Relaxed structures: KMgBi

One point defect at a time was put into KMgBi: Mg vacancy; K vacancy; Ar interstitial. The perfect cell has 24 atoms. Its lattice was held, and the atoms relaxed.

A neutral Mg vacancy in KMgBi (P4/nmm), 24-atom cell, spin-polarized, relaxed in PBEsol (VASP) (doubtful):
{"group": "I-4m2", "cell": {"a": 9.727, "c": 16.722}, "sites": [["Bi", "8i", 0, 0.2475, 0.8936], ["Bi", "8i", 0, 0.252, 0.4025], ["K", "8i", 0, 0.2441, 0.6679], ["K", "8i", 0, 0.2509, 0.1769], ["Mg", "2a", 0, 0, 0], ["Mg", "4f", 0, 0.5, 0.5037], ["Mg", "8g", 0.2475, 0.2475, 0]]}

A neutral K vacancy in KMgBi (P4/nmm), 24-atom cell, spin-polarized, relaxed in r2SCAN (VASP):
{"group": "I4mm", "cell": {"a": 9.788, "c": 16.801}, "sites": [["Bi", "2a", 0, 0, 0.1452], ["Bi", "2a", 0, 0, 0.6484], ["Bi", "4b", 0, 0.5, 0.1493], ["Bi", "8c", 0.2497, 0.2497, 0.3526], ["K", "2a", 0, 0, 0.9247], ["K", "4b", 0, 0.5, 0.4248], ["K", "8c", 0.2426, 0.2426, 0.5717], ["Mg", "8d", 0, 0.2457, 0.2519], ["Mg", "8d", 0, 0.2479, 0.7512]]}

A neutral K vacancy in KMgBi (P4/nmm), 24-atom cell, spin-polarized, relaxed in PBEsol (VASP):
{"group": "I4mm", "cell": {"a": 9.727, "c": 16.722}, "sites": [["Bi", "2a", 0, 0, 0.1436], ["Bi", "2a", 0, 0, 0.6465], ["Bi", "4b", 0, 0.5, 0.1481], ["Bi", "8c", 0.2494, 0.2494, 0.354], ["K", "2a", 0, 0, 0.9238], ["K", "4b", 0, 0.5, 0.4241], ["K", "8c", 0.2432, 0.2432, 0.5725], ["Mg", "8d", 0, 0.2458, 0.2517], ["Mg", "8d", 0, 0.2475, 0.7512]]}

A neutral Ar interstitial in KMgBi (P4/nmm), 24-atom cell, relaxed in r2SCAN (VASP):
{"group": "I-4m2", "cell": {"a": 9.788, "c": 16.801}, "sites": [["Ar", "2c", 0, 0.5, 0.25], ["Bi", "8i", 0, 0.2453, 0.1017], ["Bi", "8i", 0, 0.2532, 0.5999], ["K", "8i", 0, 0.2305, 0.3309], ["K", "8i", 0, 0.251, 0.8262], ["Mg", "2a", 0, 0, 0], ["Mg", "2b", 0, 0, 0.5], ["Mg", "4f", 0, 0.5, 0.0039], ["Mg", "8g", 0.2467, 0.2467, 0]]}

A neutral Ar interstitial in KMgBi (P4/nmm), 24-atom cell, relaxed in PBEsol (VASP):
{"group": "I-4m2", "cell": {"a": 9.727, "c": 16.722}, "sites": [["Ar", "2c", 0, 0.5, 0.25], ["Bi", "8i", 0, 0.245, 0.1036], ["Bi", "8i", 0, 0.2538, 0.601], ["K", "8i", 0, 0.23, 0.3321], ["K", "8i", 0, 0.2512, 0.8265], ["Mg", "2a", 0, 0, 0], ["Mg", "2b", 0, 0, 0.5], ["Mg", "4f", 0, 0.5, 0.0046], ["Mg", "8g", 0.2464, 0.2464, 0]]}
